Relaxed structures: Ge7Si5

In Ge7Si5, every Ge atom was replaced by C or Sn. Each began in the structure of Ge7Si5, and the atoms and the lattice relaxed within its symmetry.

C7Si5 (P3m1), unstable to distortion according to a learned potential, relaxed in PBE (VASP):
{"group": "P3m1", "cell": {"a": 2.861, "c": 17.158}, "sites": [["C", "1a", 0, 0, 0.3763], ["C", "1b", "1/3", "2/3", 0.2246], ["C", "1b", "1/3", "2/3", 0.6475], ["C", "1c", "2/3", "1/3", 0.1046], ["C", "1c", "2/3", "1/3", 0.1938], ["C", "1c", "2/3", "1/3", 0.5273], ["C", "1c", "2/3", "1/3", 0.6171], ["Si", "1a", 0, 0, 0.0592], ["Si", "1a", 0, 0, 0.4848], ["Si", "1a", 0, 0, 0.919], ["Si", "1b", "1/3", "2/3", 0.3351], ["Si", "1b", "1/3", "2/3", 0.7607]]}

Sn7Si5 (P3m1), relaxed in PBE (VASP):
{"group": "P3m1", "cell": {"a": 4.346, "c": 21.5}, "sites": [["Si", "1a", 0, 0, 0.4977], ["Si", "1a", 0, 0, 0.8762], ["Si", "1a", 0, 0, 0.9863], ["Si", "1b", "1/3", "2/3", 0.3353], ["Si", "1b", "1/3", "2/3", 0.8475], ["Sn", "1a", 0, 0, 0.3751], ["Sn", "1b", "1/3", "2/3", 0.2138], ["Sn", "1b", "1/3", "2/3", 0.7255], ["Sn", "1c", "2/3", "1/3", 0.0257], ["Sn", "1c", "2/3", "1/3", 0.1588], ["Sn", "1c", "2/3", "1/3", 0.5374], ["Sn", "1c", "2/3", "1/3", 0.6705]]}
